Relaxed structures: TiPt3S8

In TiPt3S8, one Pt atom in 12 (site 1 of 2) was replaced by Sb or Bi. All runs used one cell of 48 atoms, in which the atoms and the lattice relaxed.

TiPt3S8 (P-3m1), relaxed in r2SCAN+rVV10+SOC:
{"group": "P-3m1", "cell": {"a": 3.517, "c": 21.448}, "sites": [["Pt", "1a", 0, 0, 0], ["Pt", "2c", 0, 0, 0.2448], ["S", "2d", "1/3", "2/3", 0.0581], ["S", "2d", "1/3", "2/3", 0.3031], ["S", "2d", "1/3", "2/3", 0.5636], ["S", "2d", "1/3", "2/3", 0.8132], ["Ti", "1b", 0, 0, 0.5]]}

TiPt3S8 (P-3m1), relaxed in HSE06+D3(BJ):
{"group": "P-3m1", "cell": {"a": 3.488, "c": 20.134}, "sites": [["Pt", "1a", 0, 0, 0], ["Pt", "2c", 0, 0, 0.2407], ["S", "2d", "1/3", "2/3", 0.0608], ["S", "2d", "1/3", "2/3", 0.3018], ["S", "2d", "1/3", "2/3", 0.567], ["S", "2d", "1/3", "2/3", 0.8199], ["Ti", "1b", 0, 0, 0.5]]}

Sb substituting for Pt (site 1 of 2) in TiPt3S8 (P-3m1), 1 in 12, relaxed in r2SCAN+D3(BJ):
{"group": "P-3m1", "cell": {"a": 7.038, "c": 21.492}, "sites": [["Pt", "2c", 0, 0, 0.2488], ["Pt", "3e", 0, 0.5, 0], ["Pt", "6i", 0.0001, 0.5001, 0.249], ["S", "2d", "1/3", "2/3", 0.0593], ["S", "2d", "1/3", "2/3", 0.3069], ["S", "2d", "1/3", "2/3", 0.5634], ["S", "2d", "1/3", "2/3", 0.8084], ["S", "6i", 0.1666, 0.3332, 0.6932], ["S", "6i", 0.1667, 0.3333, 0.4366], ["S", "6i", 0.1668, 0.3335, 0.1911], ["S", "6i", 0.1765, 0.3529, 0.9377], ["Sb", "1a", 0, 0, 0], ["Ti", "1b", 0, 0, 0.5], ["Ti", "3f", 0, 0.5, 0.5]]}

Sb substituting for Pt (site 1 of 2) in TiPt3S8 (P-3m1), 1 in 12, relaxed in rVV10:
{"group": "P-3m1", "cell": {"a": 7.176, "c": 21.278}, "sites": [["Pt", "2c", 0, 0, 0.2477], ["Pt", "3e", 0, 0.5, 0], ["Pt", "6i", 0.0002, 0.5001, 0.2481], ["S", "2d", "1/3", "2/3", 0.0608], ["S", "2d", "1/3", "2/3", 0.3076], ["S", "2d", "1/3", "2/3", 0.5643], ["S", "2d", "1/3", "2/3", 0.8107], ["S", "6i", 0.1666, 0.3331, 0.6927], ["S", "6i", 0.1667, 0.3334, 0.4357], ["S", "6i", 0.1669, 0.3338, 0.1886], ["S", "6i", 0.1771, 0.3542, 0.9357], ["Sb", "1a", 0, 0, 0], ["Ti", "1b", 0, 0, 0.5], ["Ti", "3f", 0, 0.5, 0.5]]}

Sb substituting for Pt (site 1 of 2) in TiPt3S8 (P-3m1), 1 in 12, relaxed in r2SCAN+rVV10+SOC:
{"group": "P-3m1", "cell": {"a": 7.037, "c": 21.743}, "sites": [["Pt", "2c", 0, 0, 0.2494], ["Pt", "3e", 0, 0.5, 0], ["Pt", "6i", 0.0001, 0.5, 0.2496], ["S", "2d", "1/3", "2/3", 0.0586], ["S", "2d", "1/3", "2/3", 0.307], ["S", "2d", "1/3", "2/3", 0.5629], ["S", "2d", "1/3", "2/3", 0.8073], ["S", "6i", 0.1666, 0.3332, 0.6931], ["S", "6i", 0.1667, 0.3334, 0.4371], ["S", "6i", 0.1667, 0.3335, 0.1921], ["S", "6i", 0.177, 0.3541, 0.938], ["Sb", "1a", 0, 0, 0], ["Ti", "1b", 0, 0, 0.5], ["Ti", "3f", 0, 0.5, 0.5]]}

Bi substituting for Pt (site 1 of 2) in TiPt3S8 (P-3m1), 1 in 12, relaxed in r2SCAN+D3(BJ):
{"group": "P-3m1", "cell": {"a": 7.056, "c": 21.678}, "sites": [["Bi", "1a", 0, 0, 0], ["Pt", "2c", 0, 0, 0.2506], ["Pt", "3e", 0, 0.5, 0], ["Pt", "6i", 0.0001, 0.5, 0.251], ["S", "2d", "1/3", "2/3", 0.0578], ["S", "2d", "1/3", "2/3", 0.3082], ["S", "2d", "1/3", "2/3", 0.5626], ["S", "2d", "1/3", "2/3", 0.8054], ["S", "6i", 0.1665, 0.333, 0.6921], ["S", "6i", 0.1667, 0.3334, 0.4374], ["S", "6i", 0.1668, 0.3337, 0.1936], ["S", "6i", 0.1836, 0.3671, 0.9358], ["Ti", "1b", 0, 0, 0.5], ["Ti", "3f", 0, 0.5, 0.5]]}

Bi substituting for Pt (site 1 of 2) in TiPt3S8 (P-3m1), 1 in 12, relaxed in rVV10:
{"group": "P-3m1", "cell": {"a": 7.194, "c": 21.404}, "sites": [["Bi", "1a", 0, 0, 0], ["Pt", "2c", 0, 0, 0.2491], ["Pt", "3e", 0, 0.5, 0], ["Pt", "6i", 0.0002, 0.5001, 0.2496], ["S", "2d", "1/3", "2/3", 0.0597], ["S", "2d", "1/3", "2/3", 0.3086], ["S", "2d", "1/3", "2/3", 0.5637], ["S", "2d", "1/3", "2/3", 0.8082], ["S", "6i", 0.1665, 0.333, 0.6919], ["S", "6i", 0.1667, 0.3334, 0.4364], ["S", "6i", 0.1669, 0.3338, 0.1904], ["S", "6i", 0.1832, 0.3665, 0.934], ["Ti", "1b", 0, 0, 0.5], ["Ti", "3f", 0, 0.5, 0.5]]}

Bi substituting for Pt (site 1 of 2) in TiPt3S8 (P-3m1), 1 in 12, relaxed in r2SCAN+rVV10+SOC:
{"group": "P-3m1", "cell": {"a": 7.056, "c": 21.883}, "sites": [["Bi", "1a", 0, 0, 0], ["Pt", "2c", 0, 0, 0.2509], ["Pt", "3e", 0, 0.5, 0], ["Pt", "6i", 0.0001, 0.5, 0.2513], ["S", "2d", "1/3", "2/3", 0.0575], ["S", "2d", "1/3", "2/3", 0.3081], ["S", "2d", "1/3", "2/3", 0.5622], ["S", "2d", "1/3", "2/3", 0.8048], ["S", "6i", 0.1665, 0.333, 0.6922], ["S", "6i", 0.1667, 0.3334, 0.4378], ["S", "6i", 0.1668, 0.3336, 0.1942], ["S", "6i", 0.1839, 0.3679, 0.9362], ["Ti", "1b", 0, 0, 0.5], ["Ti", "3f", 0, 0.5, 0.5]]}
